VHfTaC3 (P-3m1)

The starting structure is that of TaC (Fm-3m), with 1/3 of the Ta replaced by V and 1/3 of the Ta replaced by Hf in one ordered arrangement.

We optimised the atoms and lattice with plane-wave PBE in GPAW, keeping the symmetry. For comparison we relaxed it with the machine-learned potential PET-OMat-S.

Computing times, on virtual CPUs of a shared server
Method | k-points | One run
PBE (GPAW) | 12×12×2 | 3.5 min on 2 CPUs
rSCAN (VASP) | 12×12×2 | not given
PET-OMat-S | n/a | under 1 s on 1 CPU
One run is the wall time to compute the 12-atom cell from scratch, at fixed geometry with those k-points, plus any analysis of its bands, orbitals and charges, which differs between methods.

The density of states is a broadened average over interpolated bands, and can be 20% or more from the value at the Fermi level itself. The formation energy's elemental references include diamond-cubic C.

The crystal is trigonal (P-3m1). Its primitive cell in POSCAR format:
VHfTaC3
1.0
0 2.7328 1.5778
0 -2.7328 1.5778
15.244 0 0
C V Hf Ta
6 2 2 2
Direct
0.3333 0.6667 0.4237
0.6667 0.3333 0.5763
0 0 0.743
0.3333 0.6667 0.9241
0.6667 0.3333 0.0759
0 0 0.257
0 0 0.5
0 0 0
0.6667 0.3333 0.8363
0.3333 0.6667 0.1637
0.6667 0.3333 0.3424
0.3333 0.6667 0.6576

Property | PBE | PET-OMat-S
Formation energy (eV/atom) | −0.673 | −0.685
Volume per atom (Å³) | 10.95 | 10.90
Bulk modulus (GPa) | n/a | 269
Density of states within 0.4 eV of E_F (states/eV per atom) | 0.34 | n/a

It has no band gap in PBE.

At 0 K, PET-OMat-S finds no imaginary vibration in a supercell of 48 atoms.